Crystal record: BeNa2GeO4 (I-4)

BeNa2GeO4 was derived from BeAg2GeO4 (I-4) by replacing Ag by Na.

The geometry is from r2SCAN (our DFT code, 500 eV cutoff) under symmetry constraints. Values from the hybrid HSE06 (our DFT code), PBEsol (our DFT code) and the machine-learned potential SevenNet-0 follow a separate relaxation.

Computing times, on virtual CPUs of a shared AMD EPYC server
Method | k-points | One run
r2SCAN (our DFT code) | 11×11×11 | 2.2 min on 1 CPU
PBEsol (our DFT code) | 11×11×11 | 1.8 min on 1 CPU
r2SCAN (our DFT code, second run) | 11×11×11 | 71 s on 1 CPU
TASK (VASP) | 11×11×11 | not given
HSE06 (our DFT code) | 10×10×10 | 56 s on 8 CPUs
r2SCAN0 (VASP) | 4×4×4 | not given
SevenNet-0 | n/a | under 1 s on 1 CPU
One run is the wall time to compute the 8-atom cell from scratch, at fixed geometry with those k-points, plus any analysis of its bands, orbitals and charges, which differs between methods. Semilocal runs correct the energies, forces and stresses of r2SCAN0 (VASP) for a coarse k-mesh, and a single run's time leaves them out.

The crystal is tetragonal (I-4). Its primitive cell in extended XYZ format, in Å:
8
Lattice="-2.4888 2.4888 3.5891 2.4888 -2.4888 3.5891 2.4888 2.4888 -3.5891" pbc="T T T"
Be 0 0 3.589
O 1.204 -0.745 4.442
O 1.743 1.284 -0.853
O 1.284 3.234 0.853
O 0.745 1.204 2.736
Ge 0 2.489 1.795
Na 0 0 0
Na 2.489 0 1.795

Na has 4 O at 2.32 to 2.33 Å; Be has 4 O at 1.65 Å; Ge has 4 O at 1.76 Å.

At 0 K, PBEsol finds no imaginary vibration at the zone centre.

Band gap (eV): r2SCAN gives 4.70, HSE06 gives 5.78, PBEsol gives 3.88
Formation energy (eV/atom): r2SCAN gives −2.202, HSE06 gives −2.080, PBEsol gives −2.062, SevenNet-0 gives −2.063
Volume per atom (Å³): r2SCAN gives 11.12, HSE06 gives 11.21, PBEsol gives 11.21, SevenNet-0 gives 11.61
Bulk modulus (GPa): r2SCAN gives 91, PBEsol gives 86, SevenNet-0 gives 79
Harmonic-mean electron mass (m_e): r2SCAN gives 0.436, HSE06 gives 0.432
Harmonic-mean hole mass (m_e): r2SCAN gives 2.05, HSE06 gives 1.93
Shear modulus (GPa): r2SCAN gives 46, PBEsol gives 44, SevenNet-0 gives 39
Debye temperature from elasticity (K): r2SCAN gives 534, PBEsol gives 520, SevenNet-0 gives 497

In r2SCAN the gap is indirect; the valence edge is mainly O p; the conduction edge is mainly Na s and O s.